MnMoSe3Te (Pm)

MnMoSe3Te was modelled from SnMoSe3Te (Pm; itself made from MoSe2 by substitution) by replacing Sn by Pb, then replacing Pb by Mn.

Method
The geometry is from rev-vdW-DF2 (VASP, 500 eV cutoff) under symmetry constraints.

Computing times, on virtual CPUs of a shared Intel Xeon server
Method | k-points | One run
rev-vdW-DF2 (VASP) | 6×11×7 | not given
r2SCAN+rVV10 (VASP) | 6×11×7 | not given
HSE06 (VASP) | 6×10×6 | not given
PBEsol+DMFT (w2dynamics) | 10×6×6 | 16 min on 8 CPUs
One run is the wall time to compute the 6-atom cell from scratch, at fixed geometry with those k-points, plus any analysis of its bands, orbitals and charges, which differs between methods. HSE06 (VASP) takes its exact exchange from every second k-point along each axis. DMFT's k-points and times are for primitive cells, which can have fewer atoms, and one run covers its bands and all the iterations of its loop.

The cell's proportions changed by 38% as it relaxed. The formation energy's elemental references include antiferromagnetic fcc Mn. The spins were started parallel, and another order may lie lower.

Structure
The crystal is monoclinic (Pm). Its primitive cell in fractional coordinates:
a, b, c = 5.707, 3.407, 6.841 Å; α, β, γ = 90°, 106.98°, 90°
Se 0.4037 0 0.2353
Se 0.233 0 0.7549
Se 0.7583 0.5 0.7523
Mo 0.6587 0 0.9917
Mn 0.1748 0.5 0.994
Te 0.9389 0.5 0.2738

Mn has 5 Se at 2.45 to 2.47 and 1 Te at 2.64 Å.

Properties
Property | rev-vdW-DF2
Formation energy (eV/atom) | −0.382
Spin moment per atom (μB) | 0.17
Volume per atom (Å³) | 21.20

It has no band gap in rev-vdW-DF2. Dynamical mean-field theory (PBEsol+DMFT in w2dynamics; U = 6 eV and J = 0.76 eV on Mn d; U = 3.2 eV and J = 0.53 eV on Mo d; a static U of 3 eV on Se p and 2 eV on Te p) describes the paramagnet at 600 K. Such results depend on U and J, and some true Mott insulators stay metals. The paramagnet is a bad metal, in which d electrons of Mn scatter too strongly to form quasiparticles, so it has no mass enhancement. It has unscreened d moments of up to 2.0 μB.